Relaxed structures: HfTi7N4

In HfTi7N4, one N atom in 8 (site 1 of 3) was replaced by C, P or S. All runs used one cell of 24 atoms, in which the atoms and the lattice relaxed.

HfTi7N4 (Amm2), relaxed in r2SCAN+rVV10:
{"group": "Amm2", "cell": {"a": 6.097, "b": 6.97, "c": 7.114}, "sites": [["Hf", "2a", 0, 0, 0.2066], ["N", "2a", 0, 0, 0.5097], ["N", "2b", 0.5, 0, 0.4995], ["N", "4c", 0.2554, 0, 0.9938], ["Ti", "2a", 0, 0, 0.7967], ["Ti", "2b", 0.5, 0, 0.2031], ["Ti", "2b", 0.5, 0, 0.7952], ["Ti", "8f", 0.2532, 0.202, 0.5004]]}

C substituting for N (site 1 of 3) in HfTi7N4 (Amm2), 1 in 8, relaxed in r2SCAN:
{"group": "Imm2", "cell": {"a": 7.0, "b": 12.267, "c": 7.139}, "sites": [["C", "2b", 0, 0.5, 0.4987], ["Hf", "4d", 0, 0.2496, 0.2063], ["N", "2a", 0, 0, 0.4996], ["N", "4d", 0, 0.1215, 0.9941], ["N", "4d", 0, 0.249, 0.5094], ["N", "4d", 0, 0.3767, 0.9935], ["Ti", "2a", 0, 0, 0.2035], ["Ti", "2a", 0, 0, 0.7952], ["Ti", "2b", 0, 0.5, 0.2006], ["Ti", "2b", 0, 0.5, 0.7968], ["Ti", "4d", 0, 0.2493, 0.797], ["Ti", "8e", 0.202, 0.123, 0.5002], ["Ti", "8e", 0.2027, 0.3739, 0.501]]}

C substituting for N (site 1 of 3) in HfTi7N4 (Amm2), 1 in 8, relaxed in PBEsol:
{"group": "Imm2", "cell": {"a": 6.952, "b": 12.185, "c": 7.096}, "sites": [["C", "2b", 0, 0.5, 0.4979], ["Hf", "4d", 0, 0.2497, 0.2065], ["N", "2a", 0, 0, 0.499], ["N", "4d", 0, 0.1216, 0.9941], ["N", "4d", 0, 0.249, 0.51], ["N", "4d", 0, 0.3768, 0.9934], ["Ti", "2a", 0, 0, 0.2026], ["Ti", "2a", 0, 0, 0.7949], ["Ti", "2b", 0, 0.5, 0.1999], ["Ti", "2b", 0, 0.5, 0.7963], ["Ti", "4d", 0, 0.2494, 0.7974], ["Ti", "8e", 0.2019, 0.123, 0.5004], ["Ti", "8e", 0.2028, 0.374, 0.5013]]}

P substituting for N (site 1 of 3) in HfTi7N4 (Amm2), 1 in 8, relaxed in r2SCAN:
{"group": "Imm2", "cell": {"a": 7.076, "b": 12.463, "c": 7.236}, "sites": [["Hf", "4d", 0, 0.251, 0.2063], ["N", "2a", 0, 0, 0.5006], ["N", "4d", 0, 0.1208, 0.9956], ["N", "4d", 0, 0.2447, 0.5098], ["N", "4d", 0, 0.3737, 0.9926], ["P", "2b", 0, 0.5, 0.4945], ["Ti", "2a", 0, 0, 0.2033], ["Ti", "2a", 0, 0, 0.7974], ["Ti", "2b", 0, 0.5, 0.1778], ["Ti", "2b", 0, 0.5, 0.8122], ["Ti", "4d", 0, 0.2502, 0.7989], ["Ti", "8e", 0.2009, 0.1211, 0.4989], ["Ti", "8e", 0.2121, 0.3601, 0.503]]}

P substituting for N (site 1 of 3) in HfTi7N4 (Amm2), 1 in 8, relaxed in PBEsol:
{"group": "Imm2", "cell": {"a": 7.027, "b": 12.38, "c": 7.191}, "sites": [["Hf", "4d", 0, 0.2513, 0.7929], ["N", "2a", 0, 0, 0.5003], ["N", "4d", 0, 0.1215, 0.0046], ["N", "4d", 0, 0.2444, 0.4894], ["N", "4d", 0, 0.3738, 0.0078], ["P", "2b", 0, 0.5, 0.5066], ["Ti", "2a", 0, 0, 0.2024], ["Ti", "2a", 0, 0, 0.7982], ["Ti", "2b", 0, 0.5, 0.1887], ["Ti", "2b", 0, 0.5, 0.8231], ["Ti", "4d", 0, 0.2502, 0.201], ["Ti", "8e", 0.2008, 0.1211, 0.5009], ["Ti", "8e", 0.2123, 0.3601, 0.4965]]}

S substituting for N (site 1 of 3) in HfTi7N4 (Amm2), 1 in 8, relaxed in r2SCAN:
{"group": "Imm2", "cell": {"a": 7.079, "b": 12.413, "c": 7.218}, "sites": [["Hf", "4d", 0, 0.2506, 0.7942], ["N", "2a", 0, 0, 0.4994], ["N", "4d", 0, 0.1209, 0.0049], ["N", "4d", 0, 0.246, 0.4905], ["N", "4d", 0, 0.3746, 0.0069], ["S", "2b", 0, 0.5, 0.5038], ["Ti", "2a", 0, 0, 0.2038], ["Ti", "2a", 0, 0, 0.796], ["Ti", "2b", 0, 0.5, 0.1887], ["Ti", "2b", 0, 0.5, 0.8182], ["Ti", "4d", 0, 0.2502, 0.2015], ["Ti", "8e", 0.2011, 0.1214, 0.5003], ["Ti", "8e", 0.212, 0.3623, 0.4982]]}

S substituting for N (site 1 of 3) in HfTi7N4 (Amm2), 1 in 8, relaxed in PBEsol:
{"group": "Imm2", "cell": {"a": 7.028, "b": 12.33, "c": 7.173}, "sites": [["Hf", "4d", 0, 0.2508, 0.7935], ["N", "2a", 0, 0, 0.5004], ["N", "4d", 0, 0.1215, 0.0051], ["N", "4d", 0, 0.2456, 0.4897], ["N", "4d", 0, 0.3747, 0.0071], ["S", "2b", 0, 0.5, 0.5047], ["Ti", "2a", 0, 0, 0.2037], ["Ti", "2a", 0, 0, 0.7975], ["Ti", "2b", 0, 0.5, 0.1897], ["Ti", "2b", 0, 0.5, 0.8188], ["Ti", "4d", 0, 0.2503, 0.2014], ["Ti", "8e", 0.201, 0.1215, 0.5001], ["Ti", "8e", 0.2119, 0.3625, 0.4979]]}

S substituting for N (site 1 of 3) in HfTi7N4 (Amm2), 1 in 8, relaxed in r2SCAN+rVV10:
{"group": "Imm2", "cell": {"a": 7.063, "b": 12.39, "c": 7.203}, "sites": [["Hf", "4d", 0, 0.2506, 0.206], ["N", "2a", 0, 0, 0.5004], ["N", "4d", 0, 0.1209, 0.9951], ["N", "4d", 0, 0.246, 0.5096], ["N", "4d", 0, 0.3745, 0.9932], ["S", "2b", 0, 0.5, 0.4962], ["Ti", "2a", 0, 0, 0.204], ["Ti", "2a", 0, 0, 0.796], ["Ti", "2b", 0, 0.5, 0.182], ["Ti", "2b", 0, 0.5, 0.811], ["Ti", "4d", 0, 0.2503, 0.7984], ["Ti", "8e", 0.2013, 0.1214, 0.4997], ["Ti", "8e", 0.212, 0.3624, 0.5017]]}
